Computed properties of Ti8Si5Ge3 (C2/m)

The starting structure is that of TiSi (Pmm2), with 3/8 of the Si replaced by Ge in one ordered arrangement.

How was it computed?
Structure relaxed by PBE in the program Quantum ESPRESSO. Also run on that structure: r2SCAN (VASP).

Computing times, on virtual CPUs of a shared server
Method | k-points | One run
PBE (Quantum ESPRESSO) | 6×6×4 | 2.7 min on 16 CPUs
r2SCAN (VASP) | 6×6×4 | not given
One run is the wall time to compute the 16-atom cell from scratch, at fixed geometry with those k-points, plus any analysis of its bands, orbitals and charges, which differs between methods.

The density of states is a broadened average over interpolated bands, and can be 20% or more from the value at the Fermi level itself. A review of the runs doubts the density of states, as the average over energy may be far from the value at the Fermi level itself, and can even change the other way.

Where are the atoms?
data_Ti8Si5Ge3
_symmetry_space_group_name_H-M 'C2/m'
_symmetry_Int_Tables_number 12
_cell_length_a 8.822
_cell_length_b 7.328
_cell_length_c 8.422
_cell_angle_alpha 90
_cell_angle_beta 116.18
_cell_angle_gamma 90
loop_
_atom_site_label
_atom_site_fract_x
_atom_site_fract_y
_atom_site_fract_z
Si1 0 0.2498 0.5
Si2 0.25 0.25 0
Si3 0 0.5 0
Ti1 0.1223 0.2535 0.2463
Ti2 0.3743 0 0.2482
Ti3 0.1272 0 0.7518
Ge1 0 0 0
Ge2 0.2479 0 0.4978

What is known of its stability?
The machine-learned potential MACE-MPA-0 relaxes the crystal into a higher symmetry, or very nearly so.

What does the calculation predict?
Method | Formation energy (eV/atom) | Volume per atom (Å³) | Density of states within 0.4 eV of E_F (states/eV per atom)
PBE | −0.497 | 15.27 | 0.59
r2SCAN | n/a | n/a | 0.53

It has no band gap in PBE, and the states at the Fermi level are mainly Ti d.